Relaxed structures: V4PdS8

One point defect at a time was put into V4PdS8: S vacancy (4-fold site); S vacancy (3-fold site); O interstitial. The perfect cell has 26 atoms. Its lattice was held, and the atoms relaxed.

V4PdS8 (I-4m2), relaxed in r2SCAN:
{"group": "I-4m2", "cell": {"a": 6.812, "c": 9.634}, "sites": [["Pd", "2a", 0, 0, 0], ["S", "8i", 0, 0.2551, 0.3723], ["S", "8i", 0, 0.2781, 0.8609], ["V", "8i", 0, 0.214, 0.6069]]}

V4PdS8 (I-4m2), relaxed in PBEsol:
{"group": "I-4m2", "cell": {"a": 6.709, "c": 9.488}, "sites": [["Pd", "2a", 0, 0, 0], ["S", "8i", 0, 0.2607, 0.3695], ["S", "8i", 0, 0.2797, 0.8602], ["V", "8i", 0, 0.2117, 0.6057]]}

A neutral S vacancy (4-fold site) in V4PdS8 (I-4m2), 26-atom cell, spin-polarized, relaxed in r2SCAN:
25
Lattice="0 4.8169 -4.8169 0 4.8169 4.8169 9.6338 0 0" pbc="T T T"
V 3.671 3.687 -3.687
V 5.877 5.765 -3.683
S 3.603 6.036 -3.561
S 1.303 3.55 -3.55
S 6.031 3.532 -3.532
S 1.343 1.329 -1.329
S 3.536 3.475 -1.262
S 1.209 6.089 -1.272
S 6.092 6.158 -1.341
S 6.049 1.177 -1.177
S 8.399 3.629 -1.226
S 3.603 8.378 -1.219
V 1.117 3.761 -1.148
V 8.528 5.938 -1.121
V 3.763 1.042 -1.042
V 5.877 8.5 -0.948
Pd 9.521 0.042 -0.042
Pd 4.951 4.715 0.102
V 8.712 3.77 1.047
V 1.117 5.965 1.055
S 8.192 1.465 1.247
S 1.274 3.623 1.194
S 8.399 6.043 1.188
S 3.536 6.079 1.341
S 8.192 3.57 3.352

A neutral S vacancy (4-fold site) in V4PdS8 (I-4m2), 26-atom cell, spin-polarized, relaxed in PBEsol:
25
Lattice="0 4.7439 -4.7439 0 4.7439 4.7439 9.4878 0 0" pbc="T T T"
S 1.132 3.662 -3.662
V 3.447 3.574 -3.574
V 5.731 5.57 -3.646
S 5.829 3.382 -3.382
S 3.526 5.917 -3.427
V 1.177 3.62 -1.381
S 1.444 1.297 -1.297
S 5.984 6.055 -1.311
S 3.505 3.359 -1.243
S 8.298 3.539 -1.238
S 1.244 5.985 -1.241
S 3.526 8.171 -1.173
S 6.037 1.14 -1.14
V 8.494 5.792 -1.049
V 3.822 0.913 -0.913
V 5.731 8.39 -0.827
Pd 9.238 0.212 -0.212
Pd 4.838 4.64 0.104
V 8.674 3.762 0.982
S 1.327 3.683 1.061
V 1.177 6.125 1.124
S 8.298 5.982 1.205
S 8.017 1.48 1.289
S 3.505 5.986 1.385
S 8.017 3.455 3.264

A neutral S vacancy (3-fold site) in V4PdS8 (I-4m2), 26-atom cell, relaxed in r2SCAN (doubtful: the cell, or its vacuum, may be too small for this result):
25
Lattice="0 4.8169 -4.8169 0 4.8169 4.8169 9.6338 0 0" pbc="T T T"
V 3.134 3.608 -3.608
S 3.781 5.857 -3.473
S 8.314 6.162 -3.458
S 1.013 3.447 -3.447
S 6.307 6.214 -1.397
S 1.384 1.316 -1.316
S 3.471 3.37 -1.31
S 8.314 8.275 -1.345
S 8.433 3.561 -1.222
S 1.28 6.019 -1.202
S 6.113 1.126 -1.126
V 1.075 3.739 -0.986
V 8.677 5.797 -0.98
S 3.781 8.29 -1.04
V 3.878 0.903 -0.903
Pd 4.65 5.1 -0.283
Pd 9.578 0.045 -0.045
S 6.06 3.824 0.993
V 6.037 1.637 1.131
V 8.499 3.745 1.072
V 1.075 5.803 1.078
S 1.188 3.541 1.276
S 8.433 6.039 1.256
S 3.471 6.127 1.447
V 6.037 3.686 3.18

A neutral S vacancy (3-fold site) in V4PdS8 (I-4m2), 26-atom cell, relaxed in PBEsol (doubtful: the cell, or its vacuum, may be too small for this result):
25
Lattice="0 4.7439 -4.7439 0 4.7439 4.7439 9.4878 0 0" pbc="T T T"
Pd 0.153 4.729 -4.729
V 2.946 3.637 -3.637
S 3.701 5.827 -3.422
S 8.215 6.015 -3.411
S 0.858 3.257 -3.257
S 3.429 3.336 -1.37
S 6.228 6.13 -1.386
S 1.368 1.314 -1.314
S 8.215 8.155 -1.271
S 8.283 3.472 -1.182
S 1.277 5.95 -1.206
S 6.062 1.149 -1.149
S 3.701 8.166 -1.083
V 8.554 5.699 -0.955
V 3.837 0.909 -0.909
V 1.063 3.691 -0.928
Pd 4.538 5.057 -0.314
S 5.955 3.79 0.954
V 5.948 1.612 1.087
V 8.364 3.65 1.094
V 1.063 5.672 1.053
S 1.197 3.433 1.311
S 8.283 5.926 1.272
S 3.429 6.114 1.408
V 5.948 3.657 3.132

A neutral O interstitial in V4PdS8 (I-4m2), 26-atom cell, spin-polarized, relaxed in r2SCAN:
27
Lattice="0 4.8169 -4.8169 0 4.8169 4.8169 9.6338 0 0" pbc="T T T"
S 1.292 3.45 -3.28
S 1.292 1.54 -1.37
S 3.558 3.431 -1.389
S 6.191 6.107 -1.382
S 8.448 3.622 -1.198
S 1.264 6.061 -1.236
V 8.579 5.929 -1.062
V 1.093 3.841 -0.979
Pd 0.314 0.048 0.045
Pd 4.853 4.779 -0.041
V 3.685 8.534 0.914
V 5.988 0.986 0.983
V 8.579 3.758 1.108
V 1.11 5.906 1.086
S 3.693 1.219 1.216
S 1.264 3.585 1.241
S 8.436 6.062 1.242
S 6.115 8.387 1.236
S 8.4 1.289 1.286
S 6.191 3.438 1.287
S 3.557 6.12 1.3
S 8.51 3.52 3.517
S 6.115 6.056 3.567
V 6.206 3.657 3.654
V 3.685 5.735 3.714
S 2.193 3.945 3.942
O 4.434 3.858 3.855

A neutral O interstitial in V4PdS8 (I-4m2), 26-atom cell, spin-polarized, relaxed in PBEsol:
27
Lattice="0 4.7439 -4.7439 0 4.7439 4.7439 9.4878 0 0" pbc="T T T"
S 1.289 3.388 -3.2
S 1.289 1.547 -1.36
S 3.471 3.36 -1.387
S 6.128 5.95 -1.345
S 8.303 3.572 -1.176
S 1.256 6.025 -1.216
V 8.481 5.853 -0.984
V 1.022 3.845 -0.902
Pd 4.73 4.694 -0.053
Pd 0.285 0.076 0.073
V 3.647 8.396 0.877
V 5.856 0.963 0.96
V 1.031 5.769 1.022
V 8.481 3.763 1.106
S 3.598 1.206 1.203
S 6.128 3.402 1.203
S 6.024 8.228 1.188
S 8.25 1.303 1.3
S 1.256 3.531 1.278
S 3.509 6.035 1.288
S 8.277 6.017 1.27
V 6.187 3.515 3.512
S 8.443 3.478 3.474
S 6.024 5.935 3.481
V 3.647 5.624 3.649
O 4.381 3.762 3.759
S 2.159 3.885 3.882
